Relaxed structures: La2TiMoN4

One point defect at a time was put into La2TiMoN4: Mo vacancy; Ti-on-Mo antisite; C interstitial. The perfect cell has 32 atoms. Its lattice was held, and the atoms relaxed.

A neutral Mo vacancy in La2TiMoN4 (P-6m2), 32-atom cell, relaxed in PBEsol (VASP):
{"group": "P-6m2", "cell": {"a": 6.298, "c": 11.697}, "sites": [["La", "2i", "2/3", "1/3", 0.2357], ["La", "6n", 0.1651, 0.3302, 0.2536], ["Mo", "3k", 0.5107, 0.0214, 0.5], ["N", "2g", 0, 0, 0.1043], ["N", "2h", "1/3", "2/3", 0.3994], ["N", "6n", 0.0066, 0.5033, 0.1023], ["N", "6n", 0.3648, 0.1824, 0.3949], ["Ti", "1c", "1/3", "2/3", 0], ["Ti", "3j", 0.329, 0.1645, 0]]}

A neutral Ti-on-Mo antisite in La2TiMoN4 (P-6m2), 32-atom cell, relaxed in PBEsol (VASP):
{"group": "P-6m2", "cell": {"a": 6.298, "c": 11.697}, "sites": [["La", "2i", "2/3", "1/3", 0.2434], ["La", "6n", 0.1664, 0.3328, 0.2439], ["Mo", "3k", 0.5013, 0.0026, 0.5], ["N", "2g", 0, 0, 0.1023], ["N", "2h", "1/3", "2/3", 0.3978], ["N", "6n", 0.0006, 0.5003, 0.102], ["N", "6n", 0.3356, 0.1678, 0.3971], ["Ti", "1b", 0, 0, 0.5], ["Ti", "1c", "1/3", "2/3", 0], ["Ti", "3j", 0.3331, 0.1665, 0]]}

A neutral C interstitial in La2TiMoN4 (P-6m2), 32-atom cell, relaxed in PBEsol (VASP):
33
Lattice="6.2981 0 0 -3.149 5.4543 0 0 0 11.6974" pbc="T T T"
Ti -1.672 4.569 0.002
Ti 1.672 4.569 0.002
C 0 3.203 0.359
N 1.549 0.85 1.182
N 4.749 0.85 1.182
N 3.149 3.597 1.189
N 0 4.118 1.311
La -1.547 2.702 2.758
La 1.547 2.702 2.758
La 3.149 5.415 2.857
La 3.149 0.1 3.001
N 0 1.787 4.644
N -1.572 4.499 4.649
N 1.572 4.499 4.649
N 3.149 1.859 4.667
Mo 1.572 0.872 5.84
Mo 4.726 0.872 5.84
Mo 0 3.582 5.826
Mo 3.149 3.595 5.828
N 0 1.766 7.008
N 3.149 1.757 7.032
N -1.568 4.48 7.004
N 1.568 4.48 7.004
La 1.565 2.638 8.836
La 4.733 2.638 8.836
La 0 5.34 8.838
La 3.149 5.344 8.772
N 1.607 0.797 10.432
N 4.691 0.797 10.432
N 3.149 3.535 10.484
N 0 3.603 10.671
Ti 0 1.376 11.591
Ti 3.149 1.752 11.676
